Trigonal ZnGeS2 from first principles

This crystal was built from ZnGeSe2 (P3m1) by replacing Se by S.

r2SCAN+rVV10: meta-GGA DFT (VASP), gave the structure
HSE06: hybrid DFT (VASP), at the r2SCAN+rVV10 geometry

Computing times, on virtual CPUs of a shared Intel Xeon server
Method | k-points | One run
r2SCAN+rVV10 (VASP) | 8×8×4 | 2.5 min on 1 CPU
revM06 (VASP) | 4×4×2 | 2.5 min on 1 CPU
HSE06 (VASP) | 4×4×2 | 2.5 min on 1 CPU
One run is the wall time to compute the 4-atom cell from scratch, at fixed geometry with those k-points, plus any analysis of its bands, orbitals and charges, which differs between methods.

The formation energy's elemental references include the S8 molecule. A mobility here is the drift mobility that phonons alone allow, with no impurities, defects or alloy disorder; a Hall mobility can be 0.6 to 2 times that. It is from the Boltzmann equation at the r2SCAN+rVV10 geometry, with bands fitted to a separate HSE06 run and spin–orbit coupling added. The phonons and couplings are PBEsol's, as the program for them takes no meta-GGA. The phonons are adjusted to match the speeds of sound and zone-centre vibrations of r2SCAN+rVV10 (VASP), and PBEsol's permittivity is lowered by a rule tuned to measured ones. In tests with r2SCAN the mobility was 0.7 to 1.2 times the highest measured one for the purest crystals (Si, Ge, GaAs and InP). Across 33 crystals this ratio was typically 1.3, as it was with PBEsol, and between 0.8 and 5 in four cases out of five. A change of under about 10% can be numerical. For electrons, two kinds of valley lie so close in energy that HSE06's usual error could change the mobility greatly.

Method | Band gap (eV) | Formation energy (eV/atom) | Volume per atom (Å³) | Electron mobility at 300 K (mean over directions), in cm²/(V s)
r2SCAN+rVV10 | 1.60 | −0.576 | 20.31 | 68
HSE06 | 2.03 | n/a | n/a | n/a

In r2SCAN+rVV10 the gap is indirect; the valence edge is mainly S p and Ge s; the conduction edge is mainly Ge p and S s. revM06 typically makes a semiconductor's gap 1.3 eV too wide. The hybrid revM06 in the program VASP disagrees on the band gap, giving 3.42 eV.

At 0 K, r2SCAN+rVV10 finds no imaginary vibration at the zone centre.

data_ZnGeS2
_symmetry_space_group_name_H-M 'P3m1'
_symmetry_Int_Tables_number 156
_cell_length_a 3.777
_cell_length_b 3.777
_cell_length_c 6.573
_cell_angle_alpha 90
_cell_angle_beta 90
_cell_angle_gamma 120
loop_
_atom_site_label
_atom_site_fract_x
_atom_site_fract_y
_atom_site_fract_z
Zn1 0 0 0.9998
Ge1 0.3333 0.6667 0.4491
S1 0 0 0.6409
S2 0.6667 0.3333 0.1212